Magnetic moments of Na3LiNi4F12 (Pm)

The starting structure is that of KNa3Mg4F12 (Pm), with Mg replaced by Ni, K replaced by Na, and the Na on one of its sites replaced by Li.

VASP relaxed the atoms and the lattice in PBE+U, with PBE PAW potentials (Li_sv, F, Na_pv, Ni_pv), a 520 eV cutoff, Gaussian smearing of 0.05 eV, U = 6.2 eV on Ni d and 4×3×4 k-points along the computed cell's own vectors. r2SCAN was run once at that geometry, with no U, from the same starting spins. The spins are collinear and spin–orbit coupling is left out, so no moment has an orbital part. An atom's moment is the part within a sphere round it, so the atoms' moments needn't add up to the cell's. In a test, such moments on V to Ni lay typically 0.2 to 0.4 μB from measured ordered moments. In a test, a search of spin orders like the one below ended with antiparallel spins for three in four known antiferromagnets, and with parallel ones for seven in eight ferromagnets.

Computing times, on virtual CPUs of a shared server
Method | k-points | Work | Runs | Total CPU time
PBE+U (VASP) | 4×3×4 | 1 cell of 20 atoms, relaxed | 7 | 3.6 h
r2SCAN (VASP) | 4×3×4 | 1 cell of 20 atoms, fixed geometry | 1 | 59 min
A total includes any relaxation, mostly from another method's geometry, and further runs for band edges, spin states, other properties or references, whose cells and meshes can differ.

The PBE+U formation energy is against the pure elements, each relaxed by the same method but with no U on Ni. It includes the fitted corrections of Wang et al. (2021) that the Materials Project uses: −0.462 eV for each F and −2.541 eV for each Ni. In a test on known compounds, such values lay typically 0.05 eV per atom from measured enthalpies, and over 0.18 in one case of ten. It doesn't show whether the crystal is stable against other compounds.

The crystal is monoclinic (Pm). Its 20-atom cell in JSON:
{"lattice_angstrom": [[5.3415, 0.0, 0.0149], [0.0, 7.7275, 0.0], [-0.0045, 0.0, 5.5366]], "species": ["Li", "F", "F", "F", "F", "F", "F", "F", "F", "F", "F", "F", "F", "Na", "Na", "Na", "Ni", "Ni", "Ni", "Ni"], "fractional": [[0.4952, 0.0, 0.5147], [0.1896, 0.2973, 0.1973], [0.3049, 0.6916, 0.7008], [0.8152, 0.7981, 0.812], [0.6809, 0.1808, 0.3181], [0.8152, 0.2019, 0.812], [0.6809, 0.8192, 0.3181], [0.1896, 0.7027, 0.1973], [0.3049, 0.3084, 0.7008], [0.601, 0.5, 0.0467], [0.8944, 0.5, 0.528], [0.4046, 0.0, 0.9362], [0.1328, 0.0, 0.4686], [0.0156, 0.5, 0.9407], [0.994, 0.0, 0.057], [0.4806, 0.5, 0.4443], [0.9992, 0.2474, 0.5037], [0.5011, 0.7525, 0.0], [0.9992, 0.7526, 0.5037], [0.5011, 0.2475, 0.0]]}

Spin moments in μB, in the same order of atoms:
PBE+U: 0.00 0.00 0.00 0.00 0.00 0.00 0.00 0.00 0.00 0.00 0.00 0.00 0.00 0.00 0.00 0.00 1.83 1.83 −1.83 −1.83
r2SCAN: 0.00 0.00 0.00 0.00 0.00 0.00 0.00 0.00 0.00 0.00 0.00 0.00 0.00 0.00 0.00 0.00 1.74 1.74 −1.74 −1.74

Net spin moment of the 20-atom cell: PBE+U gives 0.00 μB, r2SCAN gives 0.00 μB
Formation energy: PBE+U gives −2.629 eV/atom
Volume: PBE+U gives 11.43 Å³ per atom

In PBE+U the state given has antiparallel spins that cancel, and a gap at the computed k-points. Its spins started with sizes of 3 μB on Ni. The crystal was first relaxed from a start with parallel spins, and two other patterns of signs were then tried at that geometry. The lower lay 24 meV per atom of Ni below the first state, so it was relaxed in its turn and is the one given. The first had parallel spins, with a net moment of 8.00 μB for this cell. An order that wasn't tried may lie lower. The relaxation kept the symmetry of the atoms and their starting spins. Any distortions of under 0.02 Å were then averaged out.